Relaxed structures: GeTe

Biaxial strain was applied to GeTe in the (001) plane. Positive strain is tensile. The atoms and the rest of the lattice relaxed, so that the only stress is the imposed one.

GeTe (Pnma), -1% biaxial strain in the (001) plane, relaxed in r2SCAN+rVV10 (VASP):
{"group": "Pnma", "cell": {"a": 11.89, "b": 4.143, "c": 4.291}, "sites": [["Ge", "4c", 0.1325, 0.25, 0.2953], ["Te", "4c", 0.1257, 0.75, 0.7467]]}

GeTe (Pnma), -1% biaxial strain in the (001) plane, relaxed in rev-vdW-DF2 (VASP):
{"group": "Pnma", "cell": {"a": 11.872, "b": 4.185, "c": 4.267}, "sites": [["Ge", "4c", 0.126, 0.25, 0.2712], ["Te", "4c", 0.125, 0.75, 0.7502]]}

GeTe (Pnma), +1% biaxial strain in the (001) plane, relaxed in r2SCAN+rVV10 (VASP):
{"group": "Pnma", "cell": {"a": 12.131, "b": 4.227, "c": 4.265}, "sites": [["Ge", "4c", 0.1402, 0.25, 0.2963], ["Te", "4c", 0.1273, 0.75, 0.7434]]}

GeTe (Pnma), +1% biaxial strain in the (001) plane, relaxed in rev-vdW-DF2 (VASP):
{"group": "Pnma", "cell": {"a": 12.112, "b": 4.269, "c": 4.244}, "sites": [["Ge", "4c", 0.134, 0.25, 0.2793], ["Te", "4c", 0.1257, 0.75, 0.7463]]}

GeTe (Pnma), +2% biaxial strain in the (001) plane, relaxed in r2SCAN+rVV10 (VASP):
{"group": "Pnma", "cell": {"a": 12.251, "b": 4.268, "c": 4.252}, "sites": [["Ge", "4c", 0.1429, 0.25, 0.301], ["Te", "4c", 0.1283, 0.75, 0.7459]]}

GeTe (Pnma), +2% biaxial strain in the (001) plane, relaxed in rev-vdW-DF2 (VASP):
{"group": "Pnma", "cell": {"a": 12.232, "b": 4.311, "c": 4.233}, "sites": [["Ge", "4c", 0.1382, 0.25, 0.2839], ["Te", "4c", 0.1265, 0.75, 0.7457]]}

GeTe (Pnma), +2% biaxial strain in the (001) plane, other dimensions held, relaxed in r2SCAN+rVV10 (VASP):
{"group": "Pnma", "cell": {"a": 12.251, "b": 4.268, "c": 4.28}, "sites": [["Ge", "4c", 0.1428, 0.25, 0.3035], ["Te", "4c", 0.1285, 0.75, 0.745]]}

GeTe (Pnma), +2% biaxial strain in the (001) plane, other dimensions held, relaxed in rev-vdW-DF2 (VASP):
{"group": "Pnma", "cell": {"a": 12.232, "b": 4.311, "c": 4.257}, "sites": [["Ge", "4c", 0.1383, 0.25, 0.2893], ["Te", "4c", 0.1266, 0.75, 0.7471]]}
